Trigonal Fe3Co4 from first principles

The starting structure is that of Co (Fm-3m), with 3/7 of the Co replaced by Fe in one ordered arrangement.

We optimised the atoms and lattice with plane-wave LDA, keeping the symmetry. For comparison we relaxed it with the machine-learned potential SevenNet-0.

Computing times, on virtual CPUs of a shared Intel Xeon (Granite Rapids) server
Method | k-points | One run
LDA | 17×17×17 | 4 min on 2 CPUs
r2SCAN+rVV10 | 17×17×17 | 4.8 min on 2 CPUs
SevenNet-0 | n/a | under 1 s on 1 CPU
One run is the wall time to compute the 7-atom cell from scratch, at fixed geometry with those k-points, plus any analysis of its bands, orbitals and charges, which differs between methods.

A machine-learned potential finds that this structure, once disturbed, distorts and gains at least 13 meV per atom. The density of states is a broadened average over interpolated bands, and can be 20% or more from the value at the Fermi level itself. The properties listed below are for a state with no moment on Co or Fe.

The crystal is trigonal (R-3m). Its primitive cell in POSCAR format:
Fe3Co4
1.0
2.3826 0 0
1.1913 -2.0634 0
-1.1913 0.6878 -13.6464
Fe Co
3 4
Direct
0.0713 0.0713 0.2138
0.9287 0.9287 0.7862
0.5 0.5 0.5
0.7857 0.7857 0.3571
0.3576 0.3576 0.0729
0.6424 0.6424 0.9271
0.2143 0.2143 0.6429

Formation energy (eV/atom): LDA gives 0.011, SevenNet-0 gives −0.019
Volume per atom (Å³): LDA gives 9.58, SevenNet-0 gives 11.32
Density of states at E_F (states/eV per atom): LDA gives 1.56

It has no band gap in LDA, and the states at the Fermi level are mainly Co d and Fe d.

At 0 K, SevenNet-0 finds it unstable against strain.